Monoclinic Al2Ti2O7 from first principles

This crystal was derived from Ga2Hf2O7 (C2/m; itself made from Y2Hf2O7 by substitution) by replacing Ga by Al, then replacing Hf by Ti.

Structure relaxed by r2SCAN in our DFT code. Also run on that structure: G0W0@PBEsol (VASP).

Computing times, on virtual CPUs of a shared AMD EPYC server
Method | k-points | One run
r2SCAN (our DFT code) | 7×7×7 | 63 s on 1 CPU
r2SCAN (VASP) | 7×7×7 | not given
SCAN (VASP) | 7×7×7 | not given
TASK (VASP) | 7×7×7 | not given
r2SCAN50 (our DFT code) | 4×4×4 | 87 s on 2 CPUs
HSE06 (VASP) | 4×4×4 | not given
G0W0@PBEsol (VASP) | 3×3×3 | not given
QSGW (VASP) | 2×2×2 | not given
G0W0+BSE (VASP) | 6×6×6 | not given
One run is the wall time to compute the 11-atom cell from scratch, at fixed geometry with those k-points, plus any analysis of its bands, orbitals and charges, which differs between methods. The time of a method with +BSE in its name includes its semilocal bands and screening, but not the run whose gap it borrows.

The cell's proportions changed by 41% as it relaxed. A machine-learned potential finds that this structure, once disturbed, distorts and gains at least 93 meV per atom. The G0W0@PBEsol gap is rough, as its basis and k-mesh aren't fully converged.

The crystal is monoclinic (C2/m). Its primitive cell in extended XYZ format, in Å:
11
Lattice="3.0902 -4.0871 -0.0948 3.0902 4.0871 -0.0948 -1.0298 0 5.0026" pbc="T T T"
O 4.034 1.515 3.89
O 4.034 -1.515 3.89
O 3.195 0 1.135
O -0.515 0 2.501
O 1.955 0 3.678
O 1.116 1.515 0.923
O 1.116 -1.515 0.923
Al 3.09 1.475 -0.095
Al 3.09 -1.475 -0.095
Ti 4.013 0 2.909
Ti 1.138 0 1.905

Property | Method and value
Band gap (eV) | r2SCAN gives 3.40, G0W0@PBEsol gives 5.28
Formation energy (eV/atom) | r2SCAN gives −3.165
Volume per atom (Å³) | r2SCAN gives 11.41
Harmonic-mean electron mass (m_e) | r2SCAN gives 1.705

In r2SCAN the gap is indirect; the valence edge is mainly O p; the conduction edge is mainly Ti d. QSGW tends to overestimate gaps. The self-consistent QSGW in the program VASP gives a band gap of 6.40 eV. r2SCAN50 typically makes a semiconductor's gap 2.2 eV too wide. The hybrid r2SCAN50 in our DFT code disagrees on the band gap, giving 8.16 eV. Excitons were added by the Bethe-Salpeter equation (G0W0+BSE, in VASP), on PBEsol bands moved rigidly to the gap of G0W0@PBEsol. In tests, such excitons' binding energies lay up to 35% above those of published calculations. The ions are held still. In a polar crystal their screening weakens the real binding, at times severalfold if it is well under 1 eV. The equation's k-mesh and limited bands can put its refractive index 5% off, or 10% near the absorption edge. Too narrow a borrowed gap puts the excitons too low by as much, and an index too high. In G0W0+BSE, the lowest direct exciton's binding energy is 0.93 eV, the lowest bright exciton's energy is 4.58 eV and the mean refractive index at 589 nm is 2.02. The binding energy counts from the smallest direct gap, and that exciton is bright.

At 0 K, PBEsol in our DFT code finds it unstable, with imaginary vibration at the zone centre (down to 155i cm⁻¹).